Magnetic moments of CsCoSn3O8 (Cm)

The starting structure is that of KFeSn3O8 (Cm), with Fe replaced by Co, and K replaced by Cs.

Method
VASP relaxed the atoms and the lattice in PBE+U, with PBE PAW potentials (O, Co, Sn_d, Cs_sv), a 520 eV cutoff, Gaussian smearing of 0.05 eV, U = 3.32 eV on Co d and 7×7×7 k-points along the computed cell's own vectors. r2SCAN was run once at that geometry, with no U, from the same starting spins. The spins are collinear and spin–orbit coupling is left out, so no moment has an orbital part. An atom's moment is the part within a sphere round it, so the atoms' moments needn't add up to the cell's. In a test, such moments on V to Ni lay typically 0.2 to 0.4 μB from measured ordered moments. In a test, a search of spin orders like the one below ended with antiparallel spins for three in four known antiferromagnets, and with parallel ones for seven in eight ferromagnets.

Computing times, on virtual CPUs of a shared Intel Xeon server
Method | k-points | Work | Runs | Total CPU time
PBE+U (VASP) | 7×7×7 | 1 cell of 13 atoms, relaxed | 15 | 15 h
r2SCAN (VASP) | 7×7×7 | 1 cell of 13 atoms, fixed geometry | 1 | 1.7 h
A total includes any relaxation, mostly from another method's geometry, and further runs for band edges, spin states, other properties or references, whose cells and meshes can differ.

The PBE+U formation energy is against the pure elements, each relaxed by the same method but with no U on Co. It includes the fitted corrections of Wang et al. (2021) that the Materials Project uses: −0.687 eV for each O and −1.638 eV for each Co. In a test on known compounds, such values lay typically 0.05 eV per atom from measured enthalpies, and over 0.18 in one case of ten. It doesn't show whether the crystal is stable against other compounds.

Results
Property | Method and value
Net spin moment of the 13-atom cell | PBE+U gives 4.00 μB, r2SCAN gives 4.00 μB
Formation energy | PBE+U gives −1.899 eV/atom
Volume | PBE+U gives 14.05 Å³ per atom

In PBE+U the state given has parallel spins, and a gap at the computed k-points. Its spins started with sizes of 4 μB on Co. The crystal was first relaxed from a start with parallel spins, and two other patterns of signs were then tried at that geometry. The first state is the one given. The nearest other had antiparallel spins that cancel, and lay within 1 meV per atom of Co of it, above or below. So small a difference leaves the true order open. The same was done from low starting moments on Co, which ended 0 meV per atom higher, with no moment on Co. The relaxation kept the symmetry of the atoms and their starting spins. Any distortions of under 0.02 Å were then averaged out.

Structure
The crystal is monoclinic, Cm (No. 8), with a = 14.926 Å, b = 3.253 Å, c = 10.588 Å, β = 134.7°. These and the sites are of the conventional cell, and the computed one has 13 atoms.

Element | Site | Position | Spin moment in PBE+U (μB) | Spin moment in r2SCAN (μB)
O | 2a | 0.7990, 0, 0.9585 | 0.13 | 0.14
O | 2a | 0.2092, 0, 0.0583 | 0.22 | 0.23
O | 2a | 0.1513, 0, 0.3553 | 0.01 | 0.01
O | 2a | 0.8408, 0, 0.6307 | 0.02 | 0.01
O | 2a | 0.8330, 0, 0.3669 | 0.11 | 0.13
O | 2a | 0.1697, 0, 0.6320 | 0.01 | 0.01
O | 2a | 0.5413, 0, 0.7068 | 0.01 | 0.01
O | 2a | 0.4528, 0, 0.2905 | 0.21 | 0.25
Co | 2a | 0.8378, 0, 0.1868 | 3.10 | 3.07
Sn | 2a | 0.1712, 0, 0.8314 | 0.00 | 0.00
Sn | 2a | 0.3465, 0, 0.5025 | 0.01 | 0.01
Sn | 2a | 0.6426, 0, 0.4804 | 0.01 | 0.00
Cs | 2a | 0.5050, 0, 0.9999 | 0.00 | 0.00